Monoclinic AuPF6 from first principles

This crystal was built from AuAsF6 (Fm-3m; itself a constructed crystal) by replacing As by P, then relaxing it anew from a structure of space group C2/c.

PBEsol: plane-wave DFT (Quantum ESPRESSO), gave the structure
HSE06: hybrid DFT (VASP), at the PBEsol geometry
SevenNet-0: machine-learned potential, relaxed for itself

Computing times, on virtual CPUs of a shared Intel Xeon server
Method | k-points | One run
PBEsol (Quantum ESPRESSO) | 5×5×3 | 2.4 min on 8 CPUs
r2SCAN (GPAW) | 5×5×3 | not given
mTASK (VASP) | 5×5×3 | not given
DSH (VASP) | 3×3×2 | not given
HSE06 (VASP) | 3×3×2 | not given
SevenNet-0 | n/a | under 1 s on 1 CPU
One run is the wall time to compute the 16-atom cell from scratch, at fixed geometry with those k-points, plus any analysis of its bands, orbitals and charges, which differs between methods. One run of DSH (VASP) leaves out the run for its permittivity. Semilocal runs correct the energies, forces and stresses of HSE06 (VASP) for a coarse k-mesh, and a single run's time leaves them out.

An atom moved by 0.9 Å as the cell relaxed, so its bonds may not be those that it was built with. The cell's proportions changed by 37% as it relaxed. Relaxed with PBEsol (VASP) in place of PBEsol (Quantum ESPRESSO), this cell has proportions that differ by 5%, so its geometry is uncertain. The formation energy's elemental references include orthorhombic P. The HSE06 k-mesh is coarse, which can put its gap about 0.05 eV off.

data_AuPF6
_symmetry_space_group_name_H-M 'C2/c'
_symmetry_Int_Tables_number 15
_cell_length_a 9.751
_cell_length_b 5.195
_cell_length_c 10.272
_cell_angle_alpha 90
_cell_angle_beta 101.27
_cell_angle_gamma 90
loop_
_atom_site_label
_atom_site_fract_x
_atom_site_fract_y
_atom_site_fract_z
F1 0.1348 0.3629 0.076
F2 0.3073 0.0667 0.1242
F3 0.3635 0.4895 0.0661
P1 0.25 0.25 0
Au1 0 0.0232 0.75

Band gap (eV): PBEsol gives 2.44, HSE06 gives 4.23
Formation energy (eV/atom): PBEsol gives −1.993, SevenNet-0 gives −1.973
Volume per atom (Å³): PBEsol gives 15.95, SevenNet-0 gives 17.51
Harmonic-mean electron mass (m_e): PBEsol gives 0.955, HSE06 gives 0.866

In PBEsol the gap is indirect; the valence edge is mainly Au d. In VASP, PBEsol gives a volume per atom of 14.72 Å³. The hybrid DSH in the program VASP disagrees on the band gap, giving 7.59 eV. r2SCAN in the program GPAW disagrees on the volume per atom, giving 13.58 Å³.

At 0 K, SevenNet-0 finds almost no stiffness against one strain.